Relaxed structures: Cu4In3Sn3

In Cu4In3Sn3, every In atom was replaced by Al, Ga, Pd or Ag. Each began in the structure of Cu4In3Sn3, and the atoms and the lattice relaxed within its symmetry.

Cu4In3Sn3 (P3m1), relaxed in r2SCAN (VASP):
{"group": "P3m1", "cell": {"a": 4.293, "c": 12.607}, "sites": [["Cu", "1a", 0, 0, 0.0087], ["Cu", "1a", 0, 0, 0.207], ["Cu", "1b", "1/3", "2/3", 0.5088], ["Cu", "1b", "1/3", "2/3", 0.7051], ["In", "1a", 0, 0, 0.4298], ["In", "1a", 0, 0, 0.7871], ["In", "1b", "1/3", "2/3", 0.9255], ["Sn", "1b", "1/3", "2/3", 0.2885], ["Sn", "1c", "2/3", "1/3", 0.0995], ["Sn", "1c", "2/3", "1/3", 0.6096]]}

Cu4In3Sn3 (P3m1), relaxed in PBEsol (VASP):
{"group": "P3m1", "cell": {"a": 4.266, "c": 12.542}, "sites": [["Cu", "1a", 0, 0, 0.0086], ["Cu", "1a", 0, 0, 0.2069], ["Cu", "1b", "1/3", "2/3", 0.5087], ["Cu", "1b", "1/3", "2/3", 0.7051], ["In", "1a", 0, 0, 0.4303], ["In", "1a", 0, 0, 0.787], ["In", "1b", "1/3", "2/3", 0.9255], ["Sn", "1b", "1/3", "2/3", 0.2879], ["Sn", "1c", "2/3", "1/3", 0.1001], ["Sn", "1c", "2/3", "1/3", 0.6095]]}

Cu4Al3Sn3 (P3m1), relaxed in PBEsol (VASP):
{"group": "P3m1", "cell": {"a": 4.11, "c": 12.031}, "sites": [["Al", "1a", 0, 0, 0.4331], ["Al", "1a", 0, 0, 0.7906], ["Al", "1b", "1/3", "2/3", 0.9203], ["Cu", "1a", 0, 0, 0.2069], ["Cu", "1a", 0, 0, 0.9944], ["Cu", "1b", "1/3", "2/3", 0.5091], ["Cu", "1b", "1/3", "2/3", 0.7175], ["Sn", "1b", "1/3", "2/3", 0.2946], ["Sn", "1c", "2/3", "1/3", 0.0885], ["Sn", "1c", "2/3", "1/3", 0.6146]]}

Cu4Ga3Sn3 (P3m1), relaxed in PBEsol (VASP):
{"group": "P3m1", "cell": {"a": 4.106, "c": 12.121}, "sites": [["Cu", "1a", 0, 0, 0.2044], ["Cu", "1a", 0, 0, 0.995], ["Cu", "1b", "1/3", "2/3", 0.5089], ["Cu", "1b", "1/3", "2/3", 0.716], ["Ga", "1a", 0, 0, 0.4338], ["Ga", "1a", 0, 0, 0.7922], ["Ga", "1b", "1/3", "2/3", 0.9181], ["Sn", "1b", "1/3", "2/3", 0.2941], ["Sn", "1c", "2/3", "1/3", 0.0917], ["Sn", "1c", "2/3", "1/3", 0.6155]]}

Cu4Pd3Sn3 (P3m1), unstable to distortion according to a learned potential, relaxed in PBEsol (VASP):
{"group": "P3m1", "cell": {"a": 4.093, "c": 11.886}, "sites": [["Cu", "1a", 0, 0, 0.2013], ["Cu", "1a", 0, 0, 0.9962], ["Cu", "1b", "1/3", "2/3", 0.5188], ["Cu", "1b", "1/3", "2/3", 0.7171], ["Pd", "1a", 0, 0, 0.4251], ["Pd", "1a", 0, 0, 0.7854], ["Pd", "1b", "1/3", "2/3", 0.9247], ["Sn", "1b", "1/3", "2/3", 0.3035], ["Sn", "1c", "2/3", "1/3", 0.0773], ["Sn", "1c", "2/3", "1/3", 0.6204]]}

Cu4Ag3Sn3 (P3m1), relaxed in PBEsol (VASP):
{"group": "P3m1", "cell": {"a": 4.163, "c": 12.179}, "sites": [["Ag", "1a", 0, 0, 0.4274], ["Ag", "1a", 0, 0, 0.7909], ["Ag", "1b", "1/3", "2/3", 0.9204], ["Cu", "1a", 0, 0, 0.0042], ["Cu", "1a", 0, 0, 0.2049], ["Cu", "1b", "1/3", "2/3", 0.5129], ["Cu", "1b", "1/3", "2/3", 0.7088], ["Sn", "1b", "1/3", "2/3", 0.2962], ["Sn", "1c", "2/3", "1/3", 0.0939], ["Sn", "1c", "2/3", "1/3", 0.61]]}

Cu4Ag3Sn3 (P3m1), held on the lattice of Cu4In3Sn3, relaxed in r2SCAN (VASP):
{"group": "P3m1", "cell": {"a": 4.293, "c": 12.606}, "sites": [["Ag", "1a", 0, 0, 0.4262], ["Ag", "1a", 0, 0, 0.7937], ["Ag", "1b", "1/3", "2/3", 0.9177], ["Cu", "1a", 0, 0, 0.0071], ["Cu", "1a", 0, 0, 0.2056], ["Cu", "1b", "1/3", "2/3", 0.5128], ["Cu", "1b", "1/3", "2/3", 0.706], ["Sn", "1b", "1/3", "2/3", 0.2967], ["Sn", "1c", "2/3", "1/3", 0.0956], ["Sn", "1c", "2/3", "1/3", 0.6081]]}

Cu4Ag3Sn3 (P3m1), held on the lattice of Cu4In3Sn3, relaxed in PBEsol (VASP):
{"group": "P3m1", "cell": {"a": 4.266, "c": 12.543}, "sites": [["Ag", "1a", 0, 0, 0.4261], ["Ag", "1a", 0, 0, 0.7935], ["Ag", "1b", "1/3", "2/3", 0.9185], ["Cu", "1a", 0, 0, 0.0058], ["Cu", "1a", 0, 0, 0.2052], ["Cu", "1b", "1/3", "2/3", 0.5131], ["Cu", "1b", "1/3", "2/3", 0.7075], ["Sn", "1b", "1/3", "2/3", 0.2973], ["Sn", "1c", "2/3", "1/3", 0.0937], ["Sn", "1c", "2/3", "1/3", 0.609]]}
